Relaxed structures: HgZn4Se3Te2

In HgZn4Se3Te2, a fraction x of the Se atoms was replaced by S. Every composition used one cell of 20 atoms with 6 of these sites, and the atoms and the lattice relaxed.

HgZn4Se3Te2 (R3m), relaxed in PBEsol (doubtful: the k-mesh, or the interpolation on it, may be too coarse):
{"group": "R3m", "cell": {"a": 4.213, "c": 50.824}, "sites": [["Hg", "3a", 0, 0, 0.8022], ["Se", "3a", 0, 0, 0.045], ["Se", "3a", 0, 0, 0.2552], ["Se", "3a", 0, 0, 0.6501], ["Te", "3a", 0, 0, 0.4431], ["Te", "3a", 0, 0, 0.8561], ["Zn", "3a", 0, 0, 0.2077], ["Zn", "3a", 0, 0, 0.3914], ["Zn", "3a", 0, 0, 0.6023], ["Zn", "3a", 0, 0, 0.997]]}

HgZn4Se2STe2 (R3m), relaxed in PBEsol (doubtful: the k-mesh, or the interpolation on it, may be too coarse):
{"group": "R3m", "cell": {"a": 4.17, "c": 50.485}, "sites": [["Hg", "3a", 0, 0, 0.1976], ["S", "3a", 0, 0, 0.3499], ["Se", "3a", 0, 0, 0.7434], ["Se", "3a", 0, 0, 0.9567], ["Te", "3a", 0, 0, 0.1435], ["Te", "3a", 0, 0, 0.5576], ["Zn", "3a", 0, 0, 0.005], ["Zn", "3a", 0, 0, 0.3956], ["Zn", "3a", 0, 0, 0.6096], ["Zn", "3a", 0, 0, 0.7912]]}

HgZn4SeS2Te2 (R3m), relaxed in PBEsol (doubtful: the k-mesh, or the interpolation on it, may be too coarse):
{"group": "R3m", "cell": {"a": 4.124, "c": 50.165}, "sites": [["Hg", "3a", 0, 0, 0.1973], ["S", "3a", 0, 0, 0.7441], ["S", "3a", 0, 0, 0.9558], ["Se", "3a", 0, 0, 0.3501], ["Te", "3a", 0, 0, 0.143], ["Te", "3a", 0, 0, 0.5584], ["Zn", "3a", 0, 0, 0.0019], ["Zn", "3a", 0, 0, 0.3986], ["Zn", "3a", 0, 0, 0.611], ["Zn", "3a", 0, 0, 0.7898]]}

HgZn4S3Te2 (R3m), relaxed in PBEsol (doubtful: the k-mesh, or the interpolation on it, may be too coarse):
{"group": "R3m", "cell": {"a": 4.076, "c": 49.886}, "sites": [["Hg", "3a", 0, 0, 0.803], ["S", "3a", 0, 0, 0.0425], ["S", "3a", 0, 0, 0.2574], ["S", "3a", 0, 0, 0.65], ["Te", "3a", 0, 0, 0.4407], ["Te", "3a", 0, 0, 0.8576], ["Zn", "3a", 0, 0, 0.2116], ["Zn", "3a", 0, 0, 0.3876], ["Zn", "3a", 0, 0, 0.6036], ["Zn", "3a", 0, 0, 0.996]]}
